Computed properties of In3Au2P5 (C2/m)

This crystal was modelled from In3Ga2Sb5 (C2/m; itself made from InSb by substitution) by replacing Ga by Au, then replacing Sb by P.

Method
r2SCAN: meta-GGA DFT (VASP), gave the structure
PBEsol: plane-wave DFT (VASP), relaxed for itself
MACE-MPA-0: machine-learned potential, relaxed for itself

Computing times, on virtual CPUs of a shared Intel Xeon server
Method | k-points | One run
r2SCAN (VASP) | 7×7×7 | not given
r2SCAN (GPAW) | 7×7×7 | 14 min on 8 CPUs
PBEsol (VASP) | 7×7×7 | not given
TM (VASP) | 7×7×7 | not given
MACE-MPA-0 | n/a | under 1 s on 1 CPU
One run is the wall time to compute the 10-atom cell from scratch, at fixed geometry with those k-points, plus any analysis of its bands, orbitals and charges, which differs between methods.

A machine-learned potential finds that this structure, once disturbed, distorts and gains at least 33 meV per atom. The formation energy's elemental references include orthorhombic P. The density of states is a broadened average over interpolated bands, and can be 20% or more from the value at the Fermi level itself.

Properties
Method | Formation energy (eV/atom) | Volume per atom (Å³) | Bulk modulus (GPa) | Density of states within 0.4 eV of E_F (states/eV per atom)
r2SCAN | 0.060 | 19.37 | n/a | 0.42
PBEsol | 0.051 | 18.94 | n/a | 0.45
MACE-MPA-0 | 0.108 | 19.84 | 73 | n/a

It has no band gap in r2SCAN, and the states at the Fermi level are mainly P p and Au d.

Stability
At 0 K, MACE-MPA-0 finds it unstable, with imaginary vibration in a supercell of 40 atoms (down to 74i cm⁻¹). In r2SCAN it is unstable against its elements.

Structure
The crystal is monoclinic (C2/m). Its primitive cell in POSCAR format:
In3Au2P5
1.0
0 -3.8028 0
-6.2537 1.9014 -0.0102
-1.7202 1.9014 -8.1493
Au In P
2 3 5
Direct
0.1975 0.0962 0.2987
0.8025 0.9038 0.7013
0 0.5 0.5
0.5988 0.3003 0.8973
0.4012 0.6997 0.1027
0.388 0.1702 0.6057
0.2135 0.637 0.7901
0 0 0
0.7865 0.363 0.2099
0.612 0.8298 0.3943